Relaxed structures from a DFT study of interstitial P in LiNbO3 (R3c)

They can include metastable forms and reference structures, such as a clean host or a free molecule. Learned potentials proposed many of the starting structures, and made any amorphous part.

A periodic cell (Li16Nb16O48P, charge -1), relaxed in r2SCAN:
81
Lattice="-5.1376 -8.8986 0 -10.2753 0 0 -5.1376 -2.9662 -9.2559" pbc="T T T"
Li -17.928 -7.392 -9.242
Li -12.867 -7.394 -9.239
Nb -17.9 -10.394 -8.612
Nb -15.349 -5.956 -8.601
Nb -10.282 -5.935 -8.558
Nb -12.866 -10.387 -8.513
O -9.333 -10.679 -7.83
O -12.195 -8.81 -7.674
O -14.397 -7.3 -7.667
O -6.798 -6.137 -7.688
O -9.578 -4.397 -7.711
O -11.869 -2.924 -7.693
O -6.719 -2.84 -7.654
O -14.524 -10.556 -7.62
O -17.28 -8.89 -7.606
O -9.28 -7.324 -7.648
O -11.933 -6.101 -7.635
O -14.738 -4.467 -7.58
Li -10.26 -8.971 -7.538
Li -7.668 -4.442 -6.952
Li -15.369 -8.877 -6.904
Li -12.875 -4.504 -6.906
Nb -7.674 -7.412 -6.282
Nb -10.368 -3.046 -6.289
Nb -5.049 -2.933 -6.289
Nb -12.813 -7.392 -6.199
O -10.511 -9.835 -5.904
O -13.886 -8.698 -5.354
O -8.728 -3.352 -5.398
O -15.975 -10.362 -5.305
O -16.248 -7.55 -5.345
O -8.459 -5.942 -5.337
O -13.539 -5.837 -5.349
O -6.186 -4.457 -5.35
O -11.332 -4.372 -5.345
O -13.706 -3.098 -5.315
O -8.423 -8.718 -5.154
O -11.223 -7.495 -5.206
P -6.45 -1.795 -4.777
Li -8.67 -1.593 -4.839
Li -15.362 -5.894 -4.709
Li -10.291 -5.911 -4.549
Li -12.736 -1.512 -4.535
Nb -10.16 -8.938 -4.038
Nb -7.648 -4.595 -4.018
Nb -15.453 -8.757 -3.887
Nb -12.858 -4.435 -3.887
O -7.02 -2.939 -3.124
O -9.279 -1.292 -3.068
O -6.776 -9.03 -2.962
O -14.656 -7.305 -2.998
O -9.626 -7.333 -2.967
O -6.732 -5.891 -2.985
O -11.89 -5.774 -2.991
O -9.379 -4.631 -3.027
O -4.278 -4.591 -3.026
O -12.122 -2.895 -3.024
O -4.029 -1.333 -2.994
O -11.823 -9.004 -2.772
Li -5.122 -2.905 -2.36
Li -12.756 -7.399 -2.293
Li -10.202 -2.95 -2.32
Li -7.77 -7.444 -2.248
Nb -10.207 -5.908 -1.655
Nb -7.665 -1.386 -1.697
Nb -5.131 -5.924 -1.588
Nb -2.556 -1.5 -1.567
O -13.542 -8.837 -0.738
O -8.376 -8.839 -0.694
O -11.266 -7.271 -0.707
O -6.09 -7.27 -0.663
O -13.747 -6.069 -0.666
O -8.58 -6.121 -0.698
O -10.969 -4.401 -0.712
O -5.839 -4.421 -0.678
O -3.531 -2.875 -0.696
O -8.707 -2.83 -0.743
O -6.017 -1.751 -0.73
O -11.144 -1.625 -0.706
Li -10.275 -8.931 -0.145
Li -15.375 -8.884 -0.02

A periodic cell (Li16Nb16O48P, charge +1), relaxed in r2SCAN:
81
Lattice="-5.1376 -8.8986 0 -10.2753 0 0 -5.1376 -2.9662 -9.2559" pbc="T T T"
Li -10.292 -11.797 -9.205
Li -13.279 -7.488 -8.955
Nb -12.853 -10.36 -8.563
Nb -17.997 -10.338 -8.602
Nb -15.469 -5.855 -8.533
Nb -10.228 -5.856 -8.431
O -9.379 -10.544 -7.676
O -17.259 -8.819 -7.671
O -12.202 -8.768 -7.724
O -9.297 -7.309 -7.662
O -11.827 -2.811 -7.682
O -6.687 -2.8 -7.697
O -14.507 -10.531 -7.641
O -14.491 -7.23 -7.611
O -11.937 -6.095 -7.647
O -6.849 -6.075 -7.642
O -14.721 -4.361 -7.642
O -9.502 -4.306 -7.642
Li -7.649 -4.381 -7.093
Li -10.319 -8.886 -6.987
Li -12.84 -4.419 -6.965
Li -15.378 -8.868 -6.94
Nb -7.664 -7.52 -6.295
Nb -10.286 -2.934 -6.26
Nb -12.85 -7.392 -6.22
Nb -5.114 -2.93 -6.245
O -8.55 -5.93 -5.469
O -16.111 -10.303 -5.355
O -10.977 -10.315 -5.367
O -13.84 -8.795 -5.398
O -8.698 -8.803 -5.356
O -16.304 -7.61 -5.383
O -13.518 -5.843 -5.382
O -11.265 -4.314 -5.374
O -6.178 -4.294 -5.422
O -11.194 -7.62 -5.326
O -13.731 -3.105 -5.34
O -8.606 -3.1 -5.308
Li -12.842 -10.329 -4.71
Li -15.416 -5.906 -4.75
Li -10.386 -5.984 -4.62
Li -2.57 -1.474 -4.588
Nb -7.823 -4.678 -4.204
Nb -15.373 -8.976 -3.951
Nb -12.815 -4.416 -3.952
Nb -10.25 -8.916 -3.929
O -6.753 -5.99 -3.368
O -11.934 -9.237 -3.051
O -6.757 -9.042 -3.052
O -14.603 -7.422 -3.128
O -11.854 -5.815 -3.078
O -4.238 -4.653 -3.136
O -9.22 -1.432 -3.071
O -9.631 -7.38 -3.045
O -9.354 -4.678 -3.039
O -12.141 -2.904 -3.015
O -4.084 -1.354 -3.046
O -6.85 -3.357 -2.703
Li -12.758 -7.442 -2.338
Li -7.735 -7.43 -2.347
Li -10.218 -2.999 -2.32
Li -4.861 -2.95 -2.335
Nb -5.058 -6.088 -1.811
Nb -10.342 -5.91 -1.617
Nb -2.515 -1.422 -1.595
P -6.771 -4.434 -1.458
Nb -7.717 -1.439 -1.548
O -11.296 -7.337 -0.775
O -5.327 -4.195 -0.77
O -13.571 -8.845 -0.707
O -8.375 -8.782 -0.748
O -6.134 -7.23 -0.749
O -8.731 -6.175 -0.675
O -13.667 -6.148 -0.724
O -10.979 -4.366 -0.718
O -8.774 -2.778 -0.696
O -11.129 -1.576 -0.695
O -3.445 -2.703 -0.615
O -6.058 -1.653 -0.644
Li -2.629 -4.436 -0.063
Li -10.275 -8.856 -0.011

A periodic cell (Li16Nb16O48P, charge +3), relaxed in r2SCAN:
81
Lattice="-5.1376 -8.8986 0 -10.2753 0 0 -5.1376 -2.9662 -9.2559" pbc="T T T"
Nb -17.981 -10.383 -8.599
Nb -10.339 -6.018 -8.551
Nb -12.884 -10.289 -8.547
Nb -15.31 -5.939 -8.546
O -6.886 -5.952 -7.823
O -9.417 -4.412 -7.82
O -6.823 -2.989 -7.824
O -9.389 -10.626 -7.72
O -17.348 -8.813 -7.714
O -11.804 -2.823 -7.712
O -14.498 -10.498 -7.614
O -12.106 -8.803 -7.635
O -14.42 -7.36 -7.624
O -9.354 -7.306 -7.607
O -12.008 -6.078 -7.626
O -14.685 -4.447 -7.604
Li -10.229 -8.966 -6.977
Li -15.493 -8.914 -6.981
Li -12.813 -4.379 -6.972
Li -7.703 -4.451 -6.622
Nb -12.846 -7.416 -6.288
Nb -7.725 -7.38 -6.274
Nb -10.237 -2.976 -6.276
Nb -5.156 -2.993 -6.266
O -16.057 -10.334 -5.413
O -10.947 -10.324 -5.417
O -8.709 -8.749 -5.413
O -16.322 -7.615 -5.407
O -8.376 -5.856 -5.358
O -11.275 -4.309 -5.405
O -6.156 -4.328 -5.359
O -13.761 -3.163 -5.405
O -8.589 -3.171 -5.356
Li -17.973 -10.377 -5.295
O -13.794 -8.792 -5.314
O -11.179 -7.559 -5.314
O -13.555 -5.898 -5.32
Li -5.219 -5.955 -4.635
Li -10.254 -5.853 -4.632
Li -7.645 -1.54 -4.636
Nb -15.302 -8.913 -4.022
Nb -10.315 -8.796 -4.016
Nb -12.91 -4.54 -4.014
Nb -7.706 -4.447 -3.877
O -6.917 -9.168 -3.178
O -12.18 -2.78 -3.173
O -4.021 -1.411 -3.174
O -11.902 -9.121 -3.059
O -14.787 -7.38 -3.058
O -11.848 -5.755 -3.051
O -9.584 -7.376 -3.042
O -6.721 -5.831 -3.036
O -9.4 -4.622 -3.039
O -4.237 -4.612 -3.045
O -7.007 -2.904 -3.034
O -9.304 -1.36 -3.038
P -2.569 -1.486 -2.603
Li -7.71 -7.465 -2.283
Li -12.843 -7.422 -2.299
Li -10.316 -2.94 -2.282
Li -5.096 -2.945 -2.285
Nb -5.167 -5.952 -1.614
Nb -10.277 -5.899 -1.609
Nb -7.681 -1.498 -1.612
O -13.5 -8.842 -0.769
O -11.287 -7.271 -0.768
O -13.76 -6.139 -0.76
O -8.496 -8.719 -0.653
O -6.148 -7.296 -0.732
O -8.594 -6.081 -0.701
O -10.952 -4.385 -0.722
O -5.852 -4.398 -0.708
O -3.615 -2.996 -0.651
O -8.678 -2.873 -0.705
O -6.028 -1.674 -0.723
O -11.013 -1.637 -0.647
Li -10.368 -8.863 -0.059
Li -15.339 -8.836 -0.06
Li -12.83 -4.548 -0.058
Li -7.708 -4.453 -0.073
Nb -2.572 -1.482 -0.099

A periodic cell (Li16Nb16O48P, charge +5), relaxed in r2SCAN:
81
Lattice="-5.1376 -8.8986 0 -10.2753 0 0 -5.1376 -2.9662 -9.2559" pbc="T T T"
Nb -17.883 -10.334 -8.622
Nb -12.933 -10.32 -8.616
Nb -15.427 -6.048 -8.622
Nb -10.273 -5.93 -8.43
O -14.563 -10.576 -7.672
O -9.409 -10.44 -7.689
O -17.283 -8.798 -7.675
O -14.396 -7.324 -7.668
O -14.611 -4.427 -7.697
O -6.801 -2.927 -7.688
O -12.184 -8.929 -7.621
O -9.239 -7.263 -7.581
O -11.948 -6.174 -7.586
O -6.729 -6.082 -7.624
O -9.644 -4.369 -7.579
O -11.919 -2.782 -7.622
Li -10.295 -8.778 -7.026
Li -12.725 -4.495 -7.027
Li -7.8 -4.525 -7.02
Li -15.414 -8.903 -6.89
Nb -5.129 -2.966 -6.81
Nb -7.653 -7.493 -6.231
Nb -12.937 -7.43 -6.226
Nb -10.246 -2.881 -6.223
O -11.173 -7.73 -5.363
O -8.268 -5.809 -5.365
O -11.39 -4.261 -5.367
O -16.113 -10.291 -5.339
O -13.865 -8.807 -5.34
O -8.676 -8.774 -5.291
O -16.279 -7.602 -5.332
O -13.537 -5.909 -5.281
O -8.623 -3.124 -5.284
O -3.758 -3.059 -5.153
O -5.906 -4.114 -5.147
O -5.753 -1.728 -5.145
Li -10.284 -5.932 -4.801
Li -17.963 -10.373 -4.664
Li -12.862 -10.369 -4.659
Li -15.421 -5.956 -4.663
P -5.147 -2.965 -4.1
Nb -10.328 -8.811 -3.969
Nb -7.758 -4.541 -3.969
Nb -12.744 -4.444 -3.971
Nb -15.414 -8.899 -3.894
O -4.411 -4.224 -3.177
O -6.602 -2.965 -3.169
O -4.41 -1.704 -3.177
O -11.933 -9.074 -3.018
O -6.843 -9.15 -3.046
O -9.576 -7.372 -3.02
O -14.777 -7.305 -3.04
O -11.87 -5.817 -3.019
O -6.735 -5.797 -3.007
O -9.383 -4.607 -3.022
O -12.165 -2.937 -3.007
O -9.22 -1.351 -3.037
Li -7.694 -7.491 -2.361
Li -12.914 -7.392 -2.361
Li -10.222 -2.924 -2.356
Li -5.141 -2.969 -1.769
Nb -10.273 -5.936 -1.642
Nb -5.201 -5.932 -1.581
Nb -2.544 -1.534 -1.581
Nb -7.677 -1.438 -1.584
O -8.408 -8.86 -0.793
O -13.748 -6.094 -0.794
O -8.677 -2.852 -0.797
O -13.508 -8.839 -0.705
O -11.249 -7.298 -0.712
O -6.14 -7.288 -0.703
O -8.608 -6.099 -0.709
O -10.968 -4.406 -0.714
O -11.174 -1.677 -0.706
O -5.797 -4.4 -0.637
O -3.572 -2.827 -0.644
O -6.046 -1.685 -0.638
Li -15.412 -8.903 -0.54
Li -2.636 -4.452 -0.015
Li -7.674 -4.394 -0.009
Li -5.108 -0.056 -0.011

A periodic cell (Li16Nb16O48P, charge -2, atomic moments summing to 0.9 μB), relaxed in r2SCAN:
81
Lattice="-5.1376 -8.8986 0 -10.2753 0 0 -5.1376 -2.9662 -9.2559" pbc="T T T"
Li -17.934 -7.371 -9.251
Li -12.865 -7.397 -9.232
Nb -17.899 -10.384 -8.605
Nb -12.851 -10.428 -8.563
Nb -10.276 -5.965 -8.607
Nb -15.353 -5.949 -8.6
O -9.329 -10.679 -7.826
O -9.27 -7.351 -7.655
O -14.407 -7.293 -7.673
O -6.8 -6.135 -7.693
O -9.604 -4.433 -7.667
O -11.877 -2.92 -7.695
O -6.706 -2.858 -7.655
O -14.516 -10.549 -7.586
Li -10.3 -8.981 -7.561
O -17.262 -8.892 -7.601
O -12.229 -8.823 -7.634
O -11.943 -6.092 -7.631
O -14.728 -4.464 -7.582
Li -7.669 -4.459 -6.953
Li -15.353 -8.865 -6.898
Li -12.862 -4.504 -6.904
Nb -7.697 -7.419 -6.288
Nb -10.324 -3.029 -6.336
Nb -5.058 -2.935 -6.281
Nb -12.773 -7.396 -6.244
O -10.505 -9.837 -5.905
O -16.266 -7.539 -5.352
O -6.18 -4.464 -5.352
O -8.711 -3.345 -5.385
O -15.994 -10.354 -5.28
O -13.897 -8.645 -5.327
O -8.457 -5.938 -5.339
O -13.543 -5.837 -5.341
O -11.328 -4.321 -5.311
O -13.718 -3.095 -5.312
O -8.42 -8.724 -5.151
O -11.198 -7.486 -5.211
Li -13.796 -10.461 -4.885
P -6.451 -1.799 -4.759
Li -15.363 -5.909 -4.708
Li -10.288 -5.891 -4.554
Li -12.739 -1.527 -4.533
Nb -10.17 -8.936 -4.039
Nb -7.652 -4.589 -4.013
Nb -15.463 -8.791 -3.937
Nb -12.843 -4.477 -3.932
O -6.995 -2.932 -3.135
O -9.261 -1.308 -3.078
O -14.692 -7.339 -2.962
O -9.614 -7.33 -2.967
O -6.74 -5.886 -2.983
O -11.879 -5.797 -2.987
O -9.372 -4.63 -3.025
O -4.277 -4.588 -3.008
O -12.155 -2.913 -2.987
O -4.039 -1.325 -2.999
O -6.789 -9.019 -2.946
O -11.821 -8.994 -2.768
Li -12.78 -7.403 -2.296
Li -7.762 -7.44 -2.252
Li -10.215 -2.954 -2.329
Li -5.107 -2.91 -2.337
Nb -7.686 -1.382 -1.704
Nb -10.214 -5.916 -1.648
Nb -5.092 -5.919 -1.628
Nb -2.522 -1.496 -1.61
O -13.544 -8.831 -0.738
O -8.396 -8.841 -0.679
O -11.252 -7.283 -0.698
O -13.719 -6.069 -0.67
O -8.589 -6.11 -0.692
O -10.97 -4.4 -0.716
O -5.851 -4.427 -0.665
O -8.704 -2.832 -0.749
O -3.549 -2.836 -0.674
O -6.033 -1.748 -0.734
O -11.129 -1.62 -0.701
O -6.094 -7.228 -0.618
Li -5.146 -0.054 -0.163
Li -15.376 -8.87 -0.001

A periodic cell (Li16Nb16O48P, atomic moments summing to 0.9 μB), relaxed in r2SCAN:
81
Lattice="-5.1376 -8.8986 0 -10.2753 0 0 -5.1376 -2.9662 -9.2559" pbc="T T T"
Li -10.287 -11.809 -9.211
Li -13.295 -7.513 -8.966
Nb -17.99 -10.362 -8.632
Nb -12.853 -10.359 -8.563
Nb -15.458 -5.882 -8.579
Nb -10.227 -5.855 -8.424
O -9.39 -10.532 -7.665
O -12.199 -8.766 -7.727
O -9.303 -7.307 -7.661
O -11.821 -2.834 -7.68
O -6.693 -2.803 -7.702
O -14.508 -10.53 -7.643
O -17.29 -8.854 -7.638
O -14.489 -7.247 -7.614
O -11.936 -6.085 -7.636
O -6.85 -6.078 -7.646
O -14.752 -4.384 -7.619
O -9.49 -4.307 -7.641
Li -7.635 -4.388 -7.075
Li -10.305 -8.886 -6.973
Li -12.849 -4.424 -6.968
Li -15.394 -8.88 -6.944
Nb -7.631 -7.482 -6.324
Nb -10.296 -2.939 -6.261
Nb -5.086 -2.925 -6.282
Nb -12.86 -7.392 -6.22
O -8.551 -5.919 -5.462
O -16.114 -10.307 -5.354
O -10.987 -10.312 -5.352
O -13.833 -8.805 -5.395
O -16.278 -7.614 -5.385
O -13.531 -5.843 -5.381
O -11.258 -4.327 -5.366
O -6.181 -4.255 -5.396
O -13.709 -3.106 -5.351
O -8.713 -8.756 -5.325
O -11.209 -7.61 -5.33
O -8.62 -3.091 -5.312
Li -15.43 -5.89 -4.758
Li -12.838 -10.335 -4.705
Li -7.708 -10.351 -4.608
Li -10.37 -5.994 -4.609
Nb -7.809 -4.67 -4.219
Nb -15.373 -8.97 -3.952
Nb -10.23 -8.944 -3.979
Nb -12.816 -4.412 -3.952
O -6.744 -5.995 -3.372
O -6.757 -9.046 -3.053
O -14.605 -7.422 -3.122
O -11.873 -5.819 -3.077
O -4.242 -4.644 -3.133
O -9.223 -1.433 -3.075
O -11.941 -9.215 -3.037
O -9.663 -7.382 -3.026
O -9.359 -4.658 -3.017
O -12.135 -2.909 -3.013
O -4.078 -1.368 -3.038
O -6.847 -3.328 -2.688
Li -7.752 -7.436 -2.365
Li -12.752 -7.456 -2.333
Li -10.212 -2.997 -2.307
Li -4.868 -2.951 -2.338
Nb -5.07 -6.077 -1.812
Nb -10.316 -5.913 -1.66
Nb -7.68 -1.435 -1.583
Nb -2.527 -1.429 -1.597
P -6.785 -4.424 -1.458
O -6.136 -7.233 -0.751
O -5.339 -4.195 -0.759
O -13.568 -8.854 -0.704
O -8.379 -8.789 -0.747
O -11.289 -7.306 -0.739
O -8.716 -6.186 -0.684
O -13.679 -6.142 -0.723
O -10.986 -4.373 -0.718
O -8.776 -2.754 -0.673
O -11.133 -1.573 -0.705
O -3.438 -2.719 -0.612
O -6.04 -1.647 -0.638
Li -2.62 -4.453 -0.054
Li -10.276 -8.846 -0.011

A periodic cell (Li16Nb16O48P, charge +2, atomic moments summing to 0.9 μB), relaxed in r2SCAN:
81
Lattice="-5.1376 -8.8986 0 -10.2753 0 0 -5.1376 -2.9662 -9.2559" pbc="T T T"
Nb -17.986 -10.379 -8.601
Nb -12.853 -10.29 -8.565
Nb -10.349 -6.047 -8.587
Nb -15.317 -5.941 -8.545
O -6.895 -5.955 -7.819
O -9.404 -4.4 -7.826
O -6.812 -3 -7.82
O -9.391 -10.62 -7.717
O -17.339 -8.818 -7.71
O -11.809 -2.825 -7.719
O -14.493 -10.494 -7.619
O -12.107 -8.825 -7.61
O -14.422 -7.359 -7.627
O -9.344 -7.312 -7.611
O -11.997 -6.055 -7.617
O -14.681 -4.451 -7.602
Li -10.227 -8.959 -6.969
Li -15.479 -8.92 -6.981
Li -12.81 -4.374 -6.962
Li -7.709 -4.456 -6.626
Nb -12.824 -7.39 -6.32
Nb -7.726 -7.385 -6.271
Nb -10.218 -2.984 -6.312
Nb -5.165 -2.991 -6.269
O -16.05 -10.341 -5.42
O -10.95 -10.331 -5.407
O -8.697 -8.761 -5.409
O -16.322 -7.614 -5.411
O -8.382 -5.859 -5.358
O -11.276 -4.298 -5.409
O -6.154 -4.334 -5.36
O -13.767 -3.15 -5.408
O -8.583 -3.166 -5.359
Li -17.959 -10.389 -5.268
O -11.144 -7.567 -5.326
O -13.578 -5.879 -5.307
O -13.77 -8.749 -5.241
Li -5.212 -5.965 -4.627
Li -10.262 -5.848 -4.645
Li -7.649 -1.527 -4.631
Nb -15.286 -8.945 -4.054
Nb -10.316 -8.786 -4.016
Nb -12.911 -4.549 -4.038
Nb -7.713 -4.442 -3.88
O -6.933 -9.154 -3.159
O -12.189 -2.767 -3.173
O -4.031 -1.407 -3.163
O -11.845 -5.759 -3.054
O -11.898 -9.115 -3.049
O -14.832 -7.388 -3.022
O -9.574 -7.371 -3.034
O -6.743 -5.825 -3.036
O -9.404 -4.613 -3.042
O -4.248 -4.611 -3.03
O -6.997 -2.907 -3.036
O -9.294 -1.385 -3.033
P -2.573 -1.476 -2.582
Li -7.694 -7.474 -2.276
Li -12.86 -7.422 -2.314
Li -5.087 -2.95 -2.285
Li -10.335 -2.934 -2.285
Nb -5.139 -5.953 -1.662
Nb -10.281 -5.901 -1.616
Nb -7.686 -1.501 -1.617
O -13.503 -8.85 -0.765
O -11.286 -7.272 -0.767
O -13.75 -6.149 -0.755
O -8.512 -8.723 -0.653
O -6.165 -7.27 -0.71
O -8.607 -6.072 -0.696
O -10.957 -4.385 -0.725
O -5.868 -4.405 -0.702
O -3.603 -3.019 -0.665
O -8.676 -2.874 -0.701
O -6.025 -1.671 -0.731
O -11.014 -1.63 -0.642
Li -10.375 -8.866 -0.054
Li -15.352 -8.818 -0.081
Li -12.829 -4.556 -0.057
Li -7.709 -4.456 -0.07
Nb -2.591 -1.488 -0.111

A periodic cell (Li16Nb16O48P, charge +4, atomic moments summing to 0.7 μB), relaxed in r2SCAN:
81
Lattice="-5.1376 -8.8986 0 -10.2753 0 0 -5.1376 -2.9662 -9.2559" pbc="T T T"
Nb -7.71 -4.449 -9.248
Nb -17.979 -10.381 -8.608
Nb -12.883 -10.268 -8.552
Nb -15.294 -5.957 -8.552
Nb -10.361 -6.024 -8.553
O -6.882 -5.93 -7.798
O -9.4 -4.426 -7.796
O -6.843 -2.994 -7.795
O -9.373 -10.627 -7.701
O -17.355 -8.822 -7.697
O -11.809 -2.81 -7.691
O -14.499 -10.521 -7.637
O -12.099 -8.807 -7.624
O -14.427 -7.363 -7.614
O -9.335 -7.294 -7.628
O -12.011 -6.07 -7.617
O -14.707 -4.435 -7.632
Li -10.208 -8.972 -7.002
Li -15.507 -8.927 -7
Li -12.823 -4.357 -6.993
Li -7.709 -4.451 -6.564
Nb -12.846 -7.416 -6.299
Nb -7.722 -7.374 -6.265
Nb -10.234 -2.979 -6.264
Nb -5.168 -2.996 -6.261
Li -17.981 -10.387 -5.554
O -16.06 -10.333 -5.4
O -10.936 -10.322 -5.409
O -8.709 -8.75 -5.401
O -16.323 -7.624 -5.397
O -11.282 -4.305 -5.398
O -13.761 -3.169 -5.398
O -13.774 -8.801 -5.312
O -11.182 -7.535 -5.311
O -13.576 -5.915 -5.315
O -8.374 -5.862 -5.338
O -6.155 -4.326 -5.34
O -8.595 -3.171 -5.334
Li -5.246 -5.964 -4.634
Li -10.247 -5.826 -4.631
Li -7.628 -1.559 -4.632
Nb -15.273 -8.913 -4.04
Nb -10.328 -8.769 -4.037
Nb -12.929 -4.565 -4.036
Nb -7.705 -4.447 -3.86
O -6.916 -9.152 -3.132
O -11.898 -9.126 -3.057
O -14.788 -7.38 -3.055
O -12.168 -2.781 -3.14
O -4.028 -1.417 -3.135
O -9.582 -7.382 -3.031
O -6.717 -5.831 -3.02
O -11.847 -5.75 -3.048
O -9.399 -4.624 -3.024
O -4.23 -4.604 -3.03
O -7.008 -2.904 -3.018
O -9.31 -1.356 -3.027
P -2.566 -1.485 -2.703
Li -7.708 -7.455 -2.287
Li -12.844 -7.42 -2.296
Li -5.107 -2.953 -2.285
Li -10.299 -2.946 -2.29
Nb -5.158 -5.965 -1.616
Nb -10.294 -5.9 -1.616
Nb -7.672 -1.481 -1.617
O -13.505 -8.837 -0.771
O -11.286 -7.28 -0.772
O -13.751 -6.135 -0.762
O -8.454 -8.774 -0.677
O -6.141 -7.293 -0.712
O -8.597 -6.099 -0.702
O -10.953 -4.391 -0.704
O -5.836 -4.39 -0.707
O -8.694 -2.861 -0.709
O -3.587 -2.937 -0.673
O -6.032 -1.67 -0.705
O -11.08 -1.641 -0.671
Li -10.36 -8.86 -0.06
Li -15.336 -8.845 -0.063
Li -12.837 -4.544 -0.061
Li -7.708 -4.452 -0.144

A periodic cell (Li16Nb16O48P, charge -1), relaxed in r2SCAN:
81
Lattice="-5.1376 -8.8986 0 -10.2753 0 0 -5.1376 -2.9662 -9.2559" pbc="T T T"
Nb -12.697 -10.348 -8.655
Nb -18.021 -10.376 -8.571
Nb -10.259 -5.938 -8.612
Nb -15.459 -5.845 -8.606
Li -15.414 -8.775 -7.946
O -12.117 -8.757 -7.829
O -14.391 -7.164 -7.764
O -9.398 -10.531 -7.677
O -17.292 -8.833 -7.693
O -9.264 -7.27 -7.681
O -6.823 -6.076 -7.664
O -11.922 -6.048 -7.69
O -14.742 -4.318 -7.725
O -9.618 -4.329 -7.737
O -11.858 -2.837 -7.682
O -6.751 -2.834 -7.638
O -14.448 -10.346 -7.415
Li -10.292 -8.845 -6.955
Li -12.889 -4.456 -6.975
Li -7.778 -4.427 -6.932
Nb -7.683 -7.434 -6.254
Nb -12.855 -7.324 -6.287
Nb -10.364 -3.033 -6.227
Nb -5.141 -2.99 -6.238
P -13.834 -9.441 -5.944
O -13.617 -5.695 -5.481
O -10.914 -10.34 -5.358
O -8.665 -8.798 -5.375
O -11.102 -7.619 -5.44
O -11.289 -4.438 -5.351
O -8.672 -3.281 -5.364
O -13.745 -3.098 -5.352
O -16.269 -10.513 -5.254
O -16.328 -7.545 -5.312
O -8.403 -5.914 -5.349
O -6.145 -4.32 -5.329
Li -10.272 -5.988 -4.679
Li -15.403 -5.918 -4.648
Li -2.635 -1.477 -4.571
O -13.552 -8.075 -4.541
Li -7.463 -1.75 -4.438
Nb -15.353 -8.95 -4.108
Nb -10.273 -8.872 -3.99
Nb -12.866 -4.471 -3.982
Nb -7.768 -4.502 -3.91
O -6.866 -9.148 -3.068
O -9.598 -7.341 -3.067
O -11.937 -5.874 -3.053
O -4.303 -4.638 -3.075
O -4.163 -1.362 -3.069
O -11.872 -9.164 -3.02
O -6.818 -5.812 -2.973
O -9.461 -4.624 -3.044
O -12.201 -2.986 -3.017
O -7.049 -2.954 -3.041
O -9.289 -1.358 -3.008
Li -12.977 -7.532 -2.75
O -14.987 -7.38 -2.84
Li -7.669 -7.463 -2.405
Li -10.305 -2.929 -2.352
Li -5.158 -2.948 -2.299
Nb -10.34 -5.95 -1.656
Nb -5.071 -5.899 -1.671
Nb -2.588 -1.405 -1.693
Nb -7.747 -1.48 -1.618
O -8.732 -2.851 -0.766
O -3.584 -2.822 -0.78
O -6.061 -1.664 -0.751
O -11.182 -1.648 -0.768
O -13.532 -8.825 -0.727
O -8.433 -8.818 -0.697
O -11.232 -7.296 -0.658
O -6.143 -7.281 -0.682
O -13.74 -6.065 -0.679
O -8.713 -6.115 -0.668
O -10.991 -4.437 -0.68
O -5.85 -4.367 -0.736
Li -15.396 -8.895 -0.083
Li -7.713 -4.422 -0.025
Li -2.602 -4.398 -0.013
Li -5.181 -0.078 -0.036

A periodic cell (Li16Nb16O48P, charge -2, atomic moments summing to 0.9 μB), relaxed in r2SCAN:
81
Lattice="-5.1376 -8.8986 0 -10.2753 0 0 -5.1376 -2.9662 -9.2559" pbc="T T T"
Li -15.398 -2.978 -9.236
Nb -17.957 -10.419 -8.6
Nb -15.462 -5.984 -8.638
Nb -12.846 -10.351 -8.532
Nb -10.272 -5.881 -8.533
O -9.424 -10.579 -7.683
O -14.528 -10.548 -7.663
O -12.149 -8.822 -7.676
O -14.425 -7.321 -7.691
O -14.774 -4.408 -7.664
O -6.741 -2.836 -7.664
O -17.295 -8.885 -7.576
O -9.328 -7.238 -7.623
O -11.948 -6.072 -7.627
O -6.838 -6.133 -7.646
O -9.537 -4.419 -7.593
O -11.861 -2.874 -7.636
Li -15.405 -8.915 -6.964
Li -12.892 -4.439 -6.957
Li -10.263 -8.918 -6.946
Li -7.647 -4.421 -6.941
Nb -7.654 -7.539 -6.292
Nb -12.93 -7.411 -6.273
Nb -5.113 -2.977 -6.296
Nb -10.293 -2.93 -6.265
O -8.787 -8.915 -5.54
O -11.005 -10.389 -5.352
O -13.879 -8.811 -5.39
O -11.266 -7.675 -5.409
O -11.289 -4.316 -5.383
O -6.192 -4.322 -5.395
O -8.613 -3.137 -5.351
O -16.11 -10.324 -5.345
O -16.294 -7.569 -5.303
O -13.566 -5.886 -5.332
O -13.737 -3.175 -5.348
Li -10.481 -5.972 -5.13
O -8.525 -5.994 -5.112
Li -7.751 -10.385 -4.659
Li -12.842 -10.354 -4.622
Li -5.197 -5.88 -4.604
Nb -10.311 -8.943 -3.983
Nb -15.372 -8.878 -3.906
Nb -12.817 -4.442 -3.929
Nb -7.705 -4.369 -3.912
P -8.93 -7.05 -3.627
O -12.097 -9.088 -3.127
O -11.849 -5.839 -3.076
O -6.576 -5.688 -3.054
O -4.074 -1.431 -3.106
O -6.752 -9.127 -3.014
O -14.713 -7.362 -2.986
O -4.185 -4.593 -2.989
O -12.11 -2.937 -3.032
O -6.956 -2.863 -2.988
O -9.303 -1.376 -3.022
O -9.348 -4.366 -2.94
Li -12.818 -7.428 -2.305
Li -5.104 -2.94 -2.326
O -9.96 -7.958 -2.234
Li -10.294 -2.893 -2.237
Li -7.354 -7.566 -2.066
Nb -10.172 -5.953 -1.797
Nb -7.661 -1.454 -1.651
Nb -5.133 -5.852 -1.578
Nb -2.585 -1.516 -1.646
O -8.263 -8.881 -0.678
O -13.537 -8.809 -0.727
O -6.096 -7.267 -0.7
O -8.581 -6.108 -0.689
O -13.781 -6.022 -0.651
O -10.927 -4.345 -0.749
O -5.858 -4.335 -0.698
O -3.566 -2.861 -0.721
O -8.655 -2.77 -0.665
O -11.164 -1.664 -0.741
O -5.988 -1.574 -0.72
O -11.385 -7.073 -0.585
Li -10.242 -8.726 -0.444
Li -12.779 -4.462 -0.027
Li -7.74 -4.426 -0.015
